Relaxed structures: Sr3SiO

In Sr3SiO, a fraction x of the Si atoms was replaced by Ge. Every composition used one cell of 20 atoms with 4 of these sites, and the atoms and the lattice relaxed.

Sr3SiO (Pnma), relaxed in r2SCAN (VASP):
{"group": "Pnma", "cell": {"a": 7.153, "b": 10.108, "c": 7.131}, "sites": [["O", "4a", 0, 0, 0], ["Si", "4c", 0.0243, 0.25, 0.4948], ["Sr", "4c", 0.0094, 0.75, 0.0593], ["Sr", "8d", 0.2194, 0.5309, 0.7191]]}

Sr3SiO (Pnma), relaxed in PBEsol (VASP):
{"group": "Pnma", "cell": {"a": 7.089, "b": 10.014, "c": 7.058}, "sites": [["O", "4a", 0, 0, 0], ["Si", "4c", 0.0263, 0.25, 0.494], ["Sr", "4c", 0.0099, 0.75, 0.0609], ["Sr", "8d", 0.2188, 0.5317, 0.7183]]}

Sr12Si3GeO4 (Pm), relaxed in PBEsol (VASP):
{"group": "Pm", "cell": {"a": 7.063, "b": 10.02, "c": 7.092, "beta": 90.01}, "sites": [["Ge", "1a", 0.9941, 0, 0.4745], ["O", "2c", 0.5, 0.2502, 0.4999], ["O", "2c", 0, 0.2501, 0.0001], ["Si", "1a", 0.5062, 0, 0.9739], ["Si", "1b", 0.006, 0.5, 0.5263], ["Si", "1b", 0.4941, 0.5, 0.0261], ["Sr", "1a", 0.0609, 0, 0.0099], ["Sr", "1a", 0.4394, 0, 0.5097], ["Sr", "1b", 0.5611, 0.5, 0.4905], ["Sr", "1b", 0.9391, 0.5, 0.9898], ["Sr", "2c", 0.2187, 0.2823, 0.2808], ["Sr", "2c", 0.2814, 0.2817, 0.781], ["Sr", "2c", 0.7181, 0.2187, 0.2186], ["Sr", "2c", 0.7812, 0.2184, 0.7192]]}

Sr6SiGeO2 (Pmn21), relaxed in PBEsol (VASP):
{"group": "Pmn2_1", "cell": {"a": 10.026, "b": 7.096, "c": 7.067}, "sites": [["Ge", "2a", 0, 0.2245, 0.9942], ["O", "4b", 0.25, 0.7502, 0], ["Si", "2a", 0, 0.7237, 0.5062], ["Sr", "2a", 0, 0.26, 0.4393], ["Sr", "2a", 0, 0.7596, 0.0612], ["Sr", "4b", 0.2181, 0.9689, 0.7184], ["Sr", "4b", 0.2184, 0.4693, 0.7811]]}

Sr12SiGe3O4 (Pm), relaxed in PBEsol (VASP):
{"group": "Pm", "cell": {"a": 7.071, "b": 10.032, "c": 7.1, "beta": 90.01}, "sites": [["Ge", "1a", 0.9943, 0, 0.4745], ["Ge", "1b", 0.006, 0.5, 0.5255], ["Ge", "1b", 0.4941, 0.5, 0.0253], ["O", "2c", 0, 0.2498, 0.0001], ["O", "2c", 0.5, 0.2499, 0.4999], ["Si", "1a", 0.5061, 0, 0.9739], ["Sr", "1a", 0.0612, 0, 0.0099], ["Sr", "1a", 0.4391, 0, 0.5096], ["Sr", "1b", 0.5609, 0.5, 0.4907], ["Sr", "1b", 0.9393, 0.5, 0.9899], ["Sr", "2c", 0.2188, 0.2817, 0.2807], ["Sr", "2c", 0.2813, 0.2811, 0.7809], ["Sr", "2c", 0.7186, 0.2181, 0.2192], ["Sr", "2c", 0.7807, 0.2178, 0.7198]]}

Sr3GeO (Pnma), relaxed in r2SCAN (VASP):
{"group": "Pnma", "cell": {"a": 7.166, "b": 10.124, "c": 7.141}, "sites": [["Ge", "4c", 0.0248, 0.25, 0.4945], ["O", "4a", 0, 0, 0], ["Sr", "4c", 0.0096, 0.75, 0.0605], ["Sr", "8d", 0.2195, 0.5315, 0.7192]]}

Sr3GeO (Pnma), relaxed in PBEsol (VASP):
{"group": "Pnma", "cell": {"a": 7.103, "b": 10.036, "c": 7.076}, "sites": [["Ge", "4c", 0.0256, 0.25, 0.4942], ["O", "4a", 0, 0, 0], ["Sr", "4c", 0.0097, 0.75, 0.0611], ["Sr", "8d", 0.2194, 0.5318, 0.7189]]}
